Relaxed structures: WMoSSe3

Shear strain was applied to WMoSSe3 between [1-100] and [11-20]. The strain is the decrease of the right angle between them, in hundredths of a radian. Only the atoms relaxed in the strained cells.

WMoSSe3 (P3m1), +1.5% shear strain between [1-100] and [11-20], relaxed in rev-vdW-DF2 (VASP):
6
Lattice="2.8414 1.6546 0 -2.8169 1.6122 0 0 0 12.8976" pbc="T T T"
Se 0.955 1.649 1.5
Mo -0.931 1.629 3.191
Se 0.955 1.649 4.88
Se -0.93 1.619 8.056
W 0.956 1.638 9.767
S -0.93 1.618 11.299

WMoSSe3 (P3m1), +3% shear strain between [1-100] and [11-20], relaxed in rev-vdW-DF2 (VASP):
6
Lattice="2.8537 1.6759 0 -2.8047 1.591 0 0 0 12.8976" pbc="T T T"
Se 0.966 1.664 1.5
Mo -0.919 1.624 3.191
Se 0.966 1.664 4.88
Se -0.917 1.604 8.056
W 0.968 1.642 9.767
S -0.917 1.603 11.299

WMoSSe3 (P3m1), +4.5% shear strain between [1-100] and [11-20], relaxed in rev-vdW-DF2 (VASP):
6
Lattice="2.8659 1.6971 0 -2.7924 1.5698 0 0 0 12.8976" pbc="T T T"
Se 0.978 1.679 1.5
Mo -0.907 1.619 3.191
Se 0.978 1.679 4.879
Se -0.904 1.589 8.056
W 0.981 1.647 9.768
S -0.904 1.588 11.299
